Relaxed structures: MgHg2Te3

Films of MgHg2Te3 were cut with (010) or (100) faces. Each has the bulk's composition, and bare surfaces. Indices refer to the conventional cell of the ordered crystal (Imm2). On the cubic axes of the simpler crystal in which Mg and Hg aren't told apart, (010) is of the type {110} and (100) is of the type {110}. The in-plane lattice was held at the bulk's, and all atoms relaxed.

The (100) surface of MgHg2Te3 (Imm2), 9.2 Å film, relaxed in HSE06 (VASP):
24
Lattice="13.8426 0 0 0 6.5137 0 0 0 19.9053" pbc="T T F"
Te 0 1.64 6.23
Te 4.638 1.702 6.242
Te 9.205 1.702 6.242
Hg 2.286 2.948 7.098
Hg 11.557 2.948 7.098
Mg 6.921 2.92 7.175
Hg 4.59 0.108 8.521
Hg 9.252 0.108 8.521
Mg 0 0.16 8.574
Te 2.27 5.039 8.923
Te 11.573 5.039 8.923
Te 6.921 4.998 8.96
Te 0 1.741 10.945
Te 4.652 1.783 10.982
Te 9.191 1.783 10.982
Mg 6.921 3.417 11.332
Hg 2.331 3.365 11.384
Hg 11.512 3.365 11.384
Mg 0 6.177 12.73
Hg 4.636 6.205 12.807
Hg 9.207 6.205 12.807
Te 6.921 4.897 13.675
Te 2.284 4.959 13.663
Te 11.559 4.959 13.663

The (100) surface of MgHg2Te3 (Imm2), 9.2 Å film, relaxed in PBEsol (VASP):
24
Lattice="13.7638 0 0 0 6.459 0 0 0 19.9053" pbc="T T F"
Te 0 1.653 6.203
Te 4.604 1.666 6.25
Te 9.159 1.666 6.25
Hg 2.28 2.911 7.136
Hg 11.484 2.911 7.136
Mg 6.882 2.847 7.258
Mg 0 0.183 8.545
Hg 4.569 0.123 8.552
Hg 9.195 0.123 8.552
Te 2.259 5.005 8.94
Te 11.505 5.005 8.94
Te 6.882 4.973 8.995
Te 0 1.743 10.91
Te 4.623 1.776 10.965
Te 9.141 1.776 10.965
Hg 2.313 3.353 11.353
Mg 6.882 3.413 11.36
Hg 11.451 3.353 11.353
Mg 0 6.076 12.647
Hg 4.602 6.14 12.769
Hg 9.161 6.14 12.769
Te 2.277 4.895 13.655
Te 6.882 4.883 13.702
Te 11.486 4.895 13.655

The (100) surface of MgHg2Te3 (Imm2), 9.2 Å film, relaxed in r2SCAN (VASP):
24
Lattice="13.8641 0 0 0 6.5059 0 0 0 19.9053" pbc="T T F"
Te 0 1.629 6.219
Te 4.649 1.705 6.216
Te 9.215 1.705 6.216
Hg 2.289 2.93 7.117
Hg 11.575 2.93 7.117
Mg 6.932 2.91 7.176
Hg 4.596 0.118 8.507
Hg 9.268 0.118 8.507
Mg 0 0.162 8.57
Te 2.272 5.041 8.93
Te 11.592 5.041 8.93
Te 6.932 4.99 8.964
Te 0 1.737 10.941
Te 4.66 1.788 10.975
Te 9.204 1.788 10.975
Mg 6.932 3.415 11.335
Hg 2.336 3.371 11.398
Hg 11.528 3.371 11.398
Mg 0 6.163 12.729
Hg 4.643 6.183 12.788
Hg 9.222 6.183 12.788
Te 6.932 4.882 13.686
Te 2.283 4.957 13.689
Te 11.581 4.957 13.689
